Orthorhombic PtCoGe2 from first principles

This crystal was derived from PtPdGe2 (Pmc21; itself made from PdGe by substitution) by replacing Pd by Co.

PBEsol: plane-wave DFT (GPAW), gave the structure
MACE-MPA-0: machine-learned potential, relaxed for itself

Computing times, on virtual CPUs of a shared server
Method | k-points | One run
PBEsol (GPAW) | 10×6×6 | 2.7 min on 4 CPUs
SCAN (VASP) | 10×6×6 | not given
MACE-MPA-0 | n/a | under 1 s on 1 CPU
One run is the wall time to compute the 8-atom cell from scratch, at fixed geometry with those k-points, plus any analysis of its bands, orbitals and charges, which differs between methods.

The density of states is a broadened average over interpolated bands, and can be 20% or more from the value at the Fermi level itself. The properties listed below are for a state with no moment on Co.

{"space_group": "Pmc21 (No. 26)", "abc_angstrom": [3.513, 6.079, 5.392], "angles": [90, 90, 90], "sites": [["Ge", "2a", 0, 0.3097, 0.1836], ["Ge", "2b", 0.5, 0.1383, 0.8072], ["Co", "2a", 0, 0.0477, 0.5059], ["Pt", "2b", 0.5, 0.5631, 0.0033]]}

Formation energy (eV/atom): PBEsol gives −0.439, MACE-MPA-0 gives −0.387
Volume per atom (Å³): PBEsol gives 14.40, MACE-MPA-0 gives 14.99
Bulk modulus (GPa): MACE-MPA-0 gives 156
Density of states at E_F (states/eV per atom): PBEsol gives 0.26

It has no band gap in PBEsol.

At 0 K, MACE-MPA-0 finds no imaginary vibration in a supercell of 64 atoms.